Relaxed structures: Ti2Co6B

Films of Ti2Co6B with (111) faces were cut to different thicknesses. Each has the bulk's composition, and bare surfaces. Indices refer to the conventional cell of the ordered crystal (Fm-3m). The in-plane lattice was held at the bulk's, and all atoms relaxed.

The (111) surface of Ti2Co6B (Fm-3m), 4.2 Å film, spin-polarized, relaxed in r2SCAN (doubtful):
9
Lattice="5.1553 0 0 -2.5777 4.4647 0 0 0 15.1898" pbc="T T F"
Co -1.234 2.264 6.47
Co 1.234 2.264 6.47
Co 0 4.402 6.47
Ti 0 0 6.74
B 2.578 1.488 7.595
Ti 0 2.976 8.45
Co 1.234 0.713 8.72
Co 3.921 0.713 8.72
Co 2.578 3.039 8.72

The (111) surface of Ti2Co6B (Fm-3m), 4.2 Å film, spin-polarized, relaxed in PBEsol:
9
Lattice="5.1161 0 0 -2.558 4.4307 0 0 0 15.1898" pbc="T T F"
Co -1.199 2.261 6.517
Co 1.199 2.261 6.517
Co 0 4.339 6.517
Ti 0 0 6.701
B 2.558 1.477 7.595
Ti 0 2.954 8.489
Co 1.199 0.692 8.673
Co 3.917 0.692 8.673
Co 2.558 3.046 8.673

The (111) surface of Ti2Co6B (Fm-3m), 8.4 Å film, spin-polarized, relaxed in r2SCAN (doubtful):
18
Lattice="5.1553 0 0 -2.5777 4.4647 0 0 0 19.3661" pbc="T T F"
Co -1.216 2.274 6.439
Co 1.216 2.274 6.439
Co 0 4.381 6.439
Ti 0 0 6.598
B 2.578 1.488 7.533
Ti 0 2.976 8.533
Co 1.234 0.712 8.686
Co 3.921 0.712 8.686
Co 2.578 3.04 8.686
Co 0 1.425 10.68
Co -1.344 3.752 10.68
Co 1.344 3.752 10.68
Ti 2.578 1.488 10.833
B 0 2.976 11.833
Ti 0 0 12.768
Co 2.578 0.084 12.927
Co 1.361 2.191 12.927
Co 3.794 2.191 12.927

The (111) surface of Ti2Co6B (Fm-3m), 8.4 Å film, spin-polarized, relaxed in PBEsol:
18
Lattice="5.1161 0 0 -2.558 4.4307 0 0 0 19.3661" pbc="T T F"
Co -1.187 2.269 6.536
Co 1.187 2.269 6.536
Co 0 4.324 6.536
Ti 0 0 6.619
B 2.558 1.477 7.564
Ti 0 2.954 8.573
Co 1.212 0.7 8.685
Co 3.904 0.7 8.685
Co 2.558 3.031 8.685
Co 0 1.4 10.682
Co -1.346 3.731 10.682
Co 1.346 3.731 10.682
Ti 2.558 1.477 10.793
B 0 2.954 11.802
Ti 0 0 12.747
Co 2.558 0.107 12.83
Co 1.371 2.162 12.83
Co 3.745 2.162 12.83

The (111) surface of Ti2Co6B (Fm-3m), 12.5 Å film, spin-polarized, relaxed in r2SCAN (doubtful):
27
Lattice="5.1553 0 0 -2.5777 4.4647 0 0 0 23.5424" pbc="T T F"
Co -1.202 2.283 6.458
Co 1.202 2.283 6.458
Co 0 4.364 6.458
Ti 0 0 6.557
B 2.578 1.488 7.524
Ti 0 2.976 8.544
Co 1.23 0.71 8.667
Co 3.925 0.71 8.667
Co 2.578 3.044 8.667
Co 0 1.42 10.666
Ti 2.578 1.488 10.734
Co -1.348 3.755 10.666
Co 1.348 3.755 10.666
B 0 2.976 11.771
Ti 0 0 12.808
Co 2.578 0.069 12.876
Co 1.348 2.198 12.876
Co 3.807 2.198 12.876
Co 1.348 0.778 14.875
Co 3.808 0.778 14.875
Co 2.578 2.909 14.875
Ti 0 2.976 14.999
B 0 0 16.019
Ti 2.578 1.488 16.985
Co 0 1.589 17.084
Co -1.202 3.67 17.084
Co 1.202 3.67 17.084

The (111) surface of Ti2Co6B (Fm-3m), 12.5 Å film, spin-polarized, relaxed in PBEsol:
27
Lattice="5.1161 0 0 -2.558 4.4307 0 0 0 23.5424" pbc="T T F"
Co -1.185 2.27 6.533
Co 1.185 2.27 6.533
Co 0 4.322 6.533
Ti 0 0 6.602
B 2.558 1.477 7.557
Ti 0 2.954 8.577
Co 1.214 0.701 8.682
Co 3.902 0.701 8.682
Co 2.558 3.029 8.682
Co 0 1.404 10.673
Ti 2.558 1.477 10.744
Co -1.342 3.729 10.673
Co 1.342 3.729 10.673
B 0 2.954 11.771
Ti 0 0 12.798
Co 2.558 0.073 12.87
Co 1.342 2.179 12.87
Co 3.774 2.179 12.87
Co 1.344 0.776 14.861
Co 3.772 0.776 14.861
Co 2.558 2.879 14.861
Ti 0 2.954 14.966
B 0 0 15.985
Ti 2.558 1.477 16.94
Co 0 1.586 17.009
Co -1.185 3.638 17.009
Co 1.185 3.638 17.009

The (111) surface of Ti2Co6B (Fm-3m), 16.7 Å film, spin-polarized, relaxed in r2SCAN (doubtful):
36
Lattice="5.1553 0 0 -2.5777 4.4647 0 0 0 27.7187" pbc="T T F"
Co -1.201 2.283 6.442
Co 1.201 2.283 6.442
Co 0 4.364 6.442
Ti 0 0 6.539
B 2.578 1.488 7.507
Ti 0 2.976 8.526
Co 1.23 0.71 8.651
Co 3.925 0.71 8.651
Co 2.578 3.044 8.651
Co 0 1.419 10.652
Ti 2.578 1.488 10.708
Co -1.349 3.755 10.652
Co 1.349 3.755 10.652
B 0 2.976 11.754
Ti 0 0 12.797
Co 2.578 0.07 12.859
Co 1.349 2.197 12.859
Co 3.806 2.197 12.859
Co 1.349 0.779 14.859
Co 3.806 0.779 14.859
Co 2.578 2.907 14.859
Ti 0 2.976 14.922
B 0 0 15.965
Ti 2.578 1.488 17.011
Co 0 1.558 17.066
Co -1.229 3.686 17.066
Co 1.229 3.686 17.066
Co -1.23 2.266 19.068
Co 1.23 2.266 19.068
Co 0 4.397 19.068
Ti 0 0 19.193
B 2.578 1.488 20.212
Ti 0 2.976 21.18
Co 1.201 0.694 21.276
Co 3.954 0.694 21.276
Co 2.578 3.077 21.276

The (111) surface of Ti2Co6B (Fm-3m), 16.7 Å film, spin-polarized, relaxed in PBEsol:
36
Lattice="5.1161 0 0 -2.558 4.4307 0 0 0 27.7187" pbc="T T F"
Co -1.183 2.271 6.549
Co 1.183 2.271 6.549
Co 0 4.32 6.549
Ti 0 0 6.606
B 2.558 1.477 7.566
Ti 0 2.954 8.581
Co 1.214 0.701 8.692
Co 3.902 0.701 8.692
Co 2.558 3.028 8.692
Co 0 1.404 10.68
Ti 2.558 1.477 10.736
Co -1.343 3.729 10.68
Co 1.343 3.729 10.68
B 0 2.954 11.772
Ti 0 0 12.809
Co 2.558 0.073 12.868
Co 1.342 2.179 12.868
Co 3.774 2.179 12.868
Co 1.342 0.775 14.85
Co 3.774 0.775 14.85
Co 2.558 2.881 14.85
Ti 0 2.954 14.91
B 0 0 15.947
Ti 2.558 1.477 16.983
Co 0 1.55 17.039
Co -1.216 3.656 17.039
Co 1.216 3.656 17.039
Co -1.214 2.253 19.027
Co 1.214 2.253 19.027
Co 0 4.356 19.027
Ti 0 0 19.137
B 2.558 1.477 20.153
Ti 0 2.954 21.112
Co 1.183 0.683 21.17
Co 3.933 0.683 21.17
Co 2.558 3.065 21.17
